Relaxed structures: MoN

Films of MoN with (10-10) faces were cut to different thicknesses. Each has the bulk's composition, and bare surfaces. The in-plane lattice was held at the bulk's, and all atoms relaxed.

The (10-10) surface of MoN (P63/mmc), 4.9 Å film, relaxed in PBEsol:
16
Lattice="2.831 0 0 0 11.3055 0 0 0 17.0862" pbc="T T F"
N 0 1.426 6.647
N 0 4.227 6.647
Mo 1.415 2.826 7.233
Mo 1.415 0.091 7.439
Mo 1.415 5.561 7.439
Mo 1.415 8.479 7.542
N 0 7.003 7.864
N 0 9.955 7.864
N 1.415 1.351 9.223
N 1.415 4.302 9.223
Mo 0 2.826 9.544
Mo 0 5.744 9.648
Mo 0 11.214 9.648
Mo 0 8.479 9.853
N 1.415 7.079 10.439
N 1.415 9.88 10.439

The (10-10) surface of MoN (P63/mmc), 7.4 Å film, relaxed in PBEsol:
24
Lattice="2.831 0 0 0 11.3055 0 0 0 19.5379" pbc="T T F"
N 0 1.445 6.641
N 0 4.208 6.641
Mo 1.415 2.826 7.297
Mo 1.415 0.099 7.42
Mo 1.415 5.553 7.42
Mo 1.415 8.479 7.4
N 0 7.062 8
N 0 9.896 8
N 1.415 1.485 9
N 1.415 4.167 9
Mo 0 8.479 9.696
Mo 0 0 9.769
Mo 0 2.826 9.842
Mo 0 5.653 9.769
N 1.415 7.138 10.538
N 1.415 9.82 10.538
N 0 1.409 11.538
N 0 4.244 11.538
Mo 1.415 2.826 12.138
Mo 1.415 5.752 12.118
Mo 1.415 11.206 12.118
Mo 1.415 8.479 12.241
N 0 7.097 12.897
N 0 9.861 12.897

The (10-10) surface of MoN (P63/mmc), 9.8 Å film, relaxed in PBEsol:
32
Lattice="2.831 0 0 0 11.3055 0 0 0 21.9897" pbc="T T F"
N 0 1.453 6.631
N 0 4.2 6.631
Mo 1.415 2.826 7.282
Mo 1.415 0.086 7.436
Mo 1.415 5.567 7.436
Mo 1.415 8.479 7.425
N 0 7.057 7.99
N 0 9.901 7.99
N 1.415 1.496 8.977
N 1.415 4.157 8.977
Mo 0 5.657 9.701
Mo 0 8.479 9.719
Mo 0 11.301 9.701
Mo 0 2.826 9.804
N 1.415 7.08 10.56
N 1.415 9.878 10.56
N 0 1.428 11.43
N 0 4.225 11.43
Mo 1.415 8.479 12.185
Mo 1.415 0.004 12.288
Mo 1.415 2.826 12.271
Mo 1.415 5.649 12.288
N 0 7.148 13.013
N 0 9.81 13.013
N 1.415 1.404 13.999
N 1.415 4.248 13.999
Mo 0 2.826 14.565
Mo 0 5.739 14.554
Mo 0 11.219 14.554
Mo 0 8.479 14.708
N 1.415 7.105 15.359
N 1.415 9.853 15.359

The (10-10) surface of MoN (P63/mmc), 12.3 Å film, relaxed in PBEsol:
40
Lattice="2.831 0 0 0 11.3055 0 0 0 24.4414" pbc="T T F"
N 0 1.451 6.614
N 0 4.202 6.614
Mo 1.415 2.826 7.273
Mo 1.415 0.094 7.422
Mo 1.415 5.559 7.422
Mo 1.415 8.479 7.438
N 0 7.05 7.987
N 0 9.909 7.987
N 1.415 1.486 8.971
N 1.415 4.166 8.971
Mo 0 5.666 9.727
Mo 0 8.479 9.725
Mo 0 11.292 9.727
Mo 0 2.826 9.783
N 1.415 7.099 10.557
N 1.415 9.86 10.557
N 0 1.457 11.412
N 0 4.196 11.412
Mo 1.415 0 12.221
Mo 1.415 2.826 12.237
Mo 1.415 5.653 12.221
Mo 1.415 8.479 12.204
N 0 7.11 13.03
N 0 9.849 13.03
N 1.415 1.446 13.884
N 1.415 4.207 13.884
Mo 0 0.013 14.714
Mo 0 2.826 14.717
Mo 0 5.64 14.714
Mo 0 8.479 14.659
N 1.415 7.139 15.471
N 1.415 9.819 15.471
N 0 1.397 16.455
N 0 4.256 16.455
Mo 1.415 2.826 17.004
Mo 1.415 5.747 17.019
Mo 1.415 11.211 17.019
Mo 1.415 8.479 17.168
N 0 7.104 17.827
N 0 9.855 17.827
